Relaxed structures: Ti2HfMoC4

In Ti2HfMoC4, every Hf atom was replaced by Zr or Nb. Each began in the structure of Ti2HfMoC4, and the atoms and the lattice relaxed within its symmetry.

Ti2HfMoC4 (P2/m), relaxed in r2SCAN (VASP):
{"group": "P2/m", "cell": {"a": 5.393, "b": 3.118, "c": 5.407, "beta": 109.22}, "sites": [["C", "2m", 0.2413, 0, 0.7412], ["C", "2n", 0.2458, 0.5, 0.2548], ["Hf", "1e", 0.5, 0.5, 0], ["Mo", "1g", 0.5, 0, 0.5], ["Ti", "1a", 0, 0, 0], ["Ti", "1f", 0, 0.5, 0.5]]}

Ti2HfMoC4 (P2/m), relaxed in optB86b-vdW (VASP):
{"group": "P2/m", "cell": {"a": 5.38, "b": 3.111, "c": 5.397, "beta": 109.25}, "sites": [["C", "2m", 0.2405, 0, 0.7403], ["C", "2n", 0.2454, 0.5, 0.255], ["Hf", "1e", 0.5, 0.5, 0], ["Mo", "1g", 0.5, 0, 0.5], ["Ti", "1a", 0, 0, 0], ["Ti", "1f", 0, 0.5, 0.5]]}

Ti2ZrMoC4 (P2/m), relaxed in PBE (GPAW):
{"group": "P2/m", "cell": {"a": 5.414, "b": 3.131, "c": 5.43, "beta": 109.24}, "sites": [["C", "2m", 0.2389, 0, 0.7381], ["C", "2n", 0.2452, 0.5, 0.2564], ["Mo", "1g", 0.5, 0, 0.5], ["Ti", "1a", 0, 0, 0], ["Ti", "1f", 0, 0.5, 0.5], ["Zr", "1e", 0.5, 0.5, 0]]}

Ti2NbMoC4 (P2/m), relaxed in PBE (GPAW):
{"group": "P2/m", "cell": {"a": 5.349, "b": 3.086, "c": 5.376, "beta": 109.38}, "sites": [["C", "2m", 0.2533, 0, 0.7551], ["C", "2n", 0.2513, 0.5, 0.2471], ["Mo", "1g", 0.5, 0, 0.5], ["Nb", "1f", 0, 0.5, 0.5], ["Ti", "1a", 0, 0, 0], ["Ti", "1e", 0.5, 0.5, 0]]}

Ti2NbMoC4 (P2/m), relaxed in optB86b-vdW (VASP):
{"group": "P2/m", "cell": {"a": 5.341, "b": 3.082, "c": 5.37, "beta": 109.37}, "sites": [["C", "2m", 0.2552, 0, 0.7572], ["C", "2n", 0.2521, 0.5, 0.2459], ["Mo", "1g", 0.5, 0, 0.5], ["Nb", "1f", 0, 0.5, 0.5], ["Ti", "1a", 0, 0, 0], ["Ti", "1e", 0.5, 0.5, 0]]}

Ti2NbMoC4 (P2/m), held on the lattice of Ti2HfMoC4, relaxed in r2SCAN (VASP):
{"group": "P2/m", "cell": {"a": 5.393, "b": 3.117, "c": 5.407, "beta": 109.22}, "sites": [["C", "2m", 0.2453, 0, 0.7471], ["C", "2n", 0.2475, 0.5, 0.2515], ["Mo", "1g", 0.5, 0, 0.5], ["Nb", "1e", 0.5, 0.5, 0], ["Ti", "1a", 0, 0, 0], ["Ti", "1f", 0, 0.5, 0.5]]}

Ti2NbMoC4 (P2/m), held on the lattice of Ti2HfMoC4, relaxed in PBE (GPAW):
{"group": "P2/m", "cell": {"a": 5.403, "b": 3.124, "c": 5.419, "beta": 109.24}, "sites": [["C", "2m", 0.2458, 0, 0.7472], ["C", "2n", 0.2479, 0.5, 0.2516], ["Mo", "1g", 0.5, 0, 0.5], ["Nb", "1e", 0.5, 0.5, 0], ["Ti", "1a", 0, 0, 0], ["Ti", "1f", 0, 0.5, 0.5]]}
